Relaxed structures: WVN2

Shear strain was applied to WVN2 between [1-100] and [11-20]. The strain is the decrease of the right angle between them, in hundredths of a radian. Indices refer to the conventional cell of the ordered crystal (P3m1). Only the atoms relaxed in the strained cells.

WVN2 (P3m1), unstable to distortion according to a learned potential, relaxed in LDA:
{"group": "P3m1", "cell": {"a": 2.971, "c": 5.674}, "sites": [["N", "1a", 0, 0, 0.5459], ["N", "1c", "2/3", "1/3", 0.9948], ["V", "1a", 0, 0, 0.87], ["W", "1c", "2/3", "1/3", 0.3393]]}

WVN2 (P3m1), +1.8% shear strain between [1-100] and [11-20], relaxed in LDA:
4
Lattice="2.5852 1.508 0 -2.5585 1.4617 0 0 0 5.6778" pbc="T T T"
W -0.844 1.474 1.927
N 0.87 1.505 3.099
V 0.871 1.496 4.939
N -0.844 1.464 5.649

WVN2 (P3m1), +3.6% shear strain between [1-100] and [11-20], relaxed in LDA:
4
Lattice="2.5986 1.5311 0 -2.5451 1.4386 0 0 0 5.6778" pbc="T T T"
W -0.831 1.463 1.927
N 0.882 1.526 3.099
V 0.885 1.508 4.94
N -0.829 1.443 5.648

WVN2 (P3m1), +5.4% shear strain between [1-100] and [11-20], relaxed in LDA:
4
Lattice="2.6119 1.5543 0 -2.5317 1.4154 0 0 0 5.6778" pbc="T T T"
W -0.819 1.451 1.927
N 0.896 1.545 3.099
V 0.899 1.522 4.94
N -0.815 1.421 5.647
